Orthorhombic CaSSe4 from first principles

This crystal was modelled from CdSO4 (Pmn21) by replacing O by Se, then replacing Cd by Ca.

How was it computed?
Structure relaxed by rev-vdW-DF2 in the program VASP. Also run on that structure: the hybrid PBE0 (VASP).

Computing times, on virtual CPUs of a shared server
Method | k-points | One run
rev-vdW-DF2 (VASP) | 4×4×4 | 2.6 min on 4 CPUs
PBE0 (VASP) | 2×2×2 | 5.7 min on 4 CPUs
One run is the wall time to compute the 12-atom cell from scratch, at fixed geometry with those k-points, plus any analysis of its bands, orbitals and charges, which differs between methods.

A machine-learned potential finds that this structure, once disturbed, distorts and gains at least 93 meV per atom. The formation energy's elemental references include the S8 molecule.

Where are the atoms?
The crystal is orthorhombic (Pmn21). Its primitive cell in fractional coordinates:
a, b, c = 8.061, 6.893, 7.174 Å; α, β, γ = 90°, 90°, 90°
Se 0.7384 0.6784 0.5328
Se 0.7616 0.3216 0.0328
Se 0.2384 0.3216 0.0328
Se 0.2616 0.6784 0.5328
Se 0 0.3392 0.8081
Se 0.5 0.6608 0.3081
Se 0 0.8545 0.0026
Se 0.5 0.1455 0.5026
S 0.5 0.3237 0.2523
S 0 0.6763 0.7523
Ca 0.5 0.4615 0.767
Ca 0 0.5385 0.267

Ca has 5 Se at 2.89 to 3.00 Å.

What does the calculation predict?
Method | Band gap (eV) | Formation energy (eV/atom) | Volume per atom (Å³)
rev-vdW-DF2 | 0.44 | −0.433 | 33.22
PBE0 | 1.89 | n/a | n/a

In rev-vdW-DF2 the gap is direct; the valence edge is mainly Se p and S p; the conduction edge is mainly Se p.